Relaxed structures: LuPd2Si

In LuPd2Si, one Si atom in 8 was replaced by Sb or Bi. All runs used one cell of 32 atoms, in which the atoms and the lattice relaxed.

LuPd2Si (Pnma), relaxed in r2SCAN:
{"group": "Pnma", "cell": {"a": 7.153, "b": 6.962, "c": 5.422}, "sites": [["Lu", "4c", 0.0255, 0.25, 0.139], ["Pd", "8d", 0.1796, 0.0518, 0.5938], ["Si", "4c", 0.1218, 0.75, 0.3626]]}

LuPd2Si (Pnma), relaxed in PBEsol:
{"group": "Pnma", "cell": {"a": 7.104, "b": 6.93, "c": 5.374}, "sites": [["Lu", "4c", 0.0254, 0.25, 0.1365], ["Pd", "8d", 0.1797, 0.052, 0.5943], ["Si", "4c", 0.1204, 0.75, 0.3641]]}

Sb substituting for Si in LuPd2Si (Pnma), 1 in 8, relaxed in r2SCAN:
32
Lattice="0.0194 6.9878 5.4801 0.0194 -6.9878 5.4801 7.2366 0 5.5057" pbc="T T T"
Pd 1.443 -0.313 2.282
Si 0.889 1.794 3.523
Lu 0.272 5.241 4.593
Lu 0.225 -1.747 4.774
Pd 2.282 -3.869 4.982
Pd 2.282 0.375 4.982
Pd 2.332 3.144 4.984
Pd 4.808 -0.32 5.922
Si 2.735 -1.747 6.246
Si 2.777 5.241 6.254
Sb 6.413 -1.747 7.4
Lu 3.444 -5.241 7.471
Lu 3.444 1.747 7.471
Pd 1.333 -3.132 7.7
Pd 1.333 -0.362 7.7
Pd 1.463 3.806 7.763
Pd 5.938 3.153 8.725
Pd 5.99 -3.927 8.84
Pd 5.99 0.433 8.84
Lu 3.801 -1.747 9.035
Si 0.909 1.7 9.003
Lu 3.817 5.241 8.994
Si 4.507 -5.224 10.213
Si 4.507 1.73 10.213
Pd 2.351 0.35 10.464
Pd 4.827 3.814 11.402
Pd 4.938 -3.132 11.486
Pd 4.938 -0.362 11.486
Lu 7.055 -5.252 11.774
Lu 7.055 1.758 11.774
Si 6.351 -1.747 12.954
Pd 5.957 0.341 14.205

Sb substituting for Si in LuPd2Si (Pnma), 1 in 8, relaxed in PBEsol:
32
Lattice="0.0187 6.9575 5.4307 0.0187 -6.9575 5.4307 7.1833 0 5.4554" pbc="T T T"
Pd 1.43 -0.313 2.257
Si 0.873 1.784 3.482
Lu 0.265 5.218 4.57
Lu 0.22 -1.739 4.74
Pd 2.27 -3.852 4.932
Pd 2.27 0.373 4.932
Pd 2.313 3.128 4.937
Pd 4.782 -0.324 5.871
Si 2.723 -1.739 6.18
Si 2.764 5.218 6.189
Sb 6.374 -1.739 7.348
Lu 3.423 -5.213 7.417
Lu 3.423 1.735 7.417
Pd 1.319 -3.117 7.627
Pd 1.319 -0.362 7.627
Pd 1.449 3.791 7.688
Pd 5.893 3.135 8.652
Pd 5.939 -3.909 8.759
Pd 5.939 0.43 8.759
Lu 3.768 -1.739 8.934
Si 0.892 1.695 8.913
Lu 3.793 5.218 8.9
Si 4.46 -5.202 10.13
Si 4.46 1.723 10.13
Pd 2.331 0.35 10.368
Pd 4.801 3.803 11.302
Pd 4.901 -3.118 11.388
Pd 4.901 -0.36 11.388
Lu 7.002 -5.233 11.652
Lu 7.002 1.754 11.652
Si 6.319 -1.739 12.844
Pd 5.912 0.344 14.083

Bi substituting for Si in LuPd2Si (Pnma), 1 in 8, relaxed in r2SCAN:
32
Lattice="0.0283 7.0065 5.5117 0.0283 -7.0065 5.5117 7.2527 0 5.5491" pbc="T T T"
Pd 1.499 -0.288 2.312
Si 0.9 1.82 3.546
Lu 0.282 5.255 4.576
Lu 0.238 -1.752 4.82
Pd 2.263 -3.885 5.02
Pd 2.263 0.381 5.02
Pd 2.335 3.155 5.023
Pd 4.791 -0.312 5.908
Si 2.753 -1.752 6.287
Si 2.781 5.255 6.298
Bi 6.438 -1.752 7.433
Lu 3.469 -5.24 7.518
Lu 3.469 1.737 7.518
Pd 1.354 -3.138 7.742
Pd 1.354 -0.365 7.742
Pd 1.528 3.792 7.824
Pd 5.95 3.169 8.765
Pd 6.048 -3.963 8.966
Pd 6.048 0.459 8.966
Lu 3.824 5.255 9.043
Lu 3.808 -1.752 9.119
Si 0.929 1.684 9.057
Si 4.519 -5.231 10.276
Si 4.519 1.728 10.276
Pd 2.363 0.348 10.535
Pd 4.82 3.815 11.419
Pd 4.951 -3.14 11.562
Pd 4.951 -0.363 11.562
Lu 7.079 -5.262 11.859
Lu 7.079 1.759 11.859
Si 6.365 -1.752 13.031
Pd 5.978 0.335 14.277

Bi substituting for Si in LuPd2Si (Pnma), 1 in 8, relaxed in PBEsol:
32
Lattice="0.0288 6.9757 5.4618 0.0288 -6.9757 5.4618 7.1992 0 5.4999" pbc="T T T"
Pd 1.487 -0.288 2.287
Si 0.886 1.81 3.505
Lu 0.277 5.232 4.553
Lu 0.234 -1.744 4.784
Pd 2.254 -3.868 4.97
Pd 2.254 0.381 4.97
Pd 2.317 3.14 4.976
Pd 4.767 -0.318 5.857
Si 2.739 -1.744 6.22
Si 2.769 5.232 6.233
Bi 6.4 -1.744 7.382
Lu 3.451 -5.21 7.465
Lu 3.451 1.722 7.465
Pd 1.339 -3.123 7.668
Pd 1.339 -0.365 7.668
Pd 1.516 3.776 7.749
Pd 5.907 3.15 8.694
Pd 5.994 -3.943 8.884
Pd 5.994 0.455 8.884
Lu 3.773 -1.744 9.015
Si 0.914 1.678 8.967
Lu 3.804 5.232 8.95
Si 4.472 -5.21 10.193
Si 4.472 1.722 10.193
Pd 2.346 0.348 10.438
Pd 4.796 3.806 11.319
Pd 4.916 -3.126 11.466
Pd 4.916 -0.362 11.466
Lu 7.025 -5.246 11.739
Lu 7.025 1.758 11.739
Si 6.336 -1.744 12.921
Pd 5.936 0.338 14.156
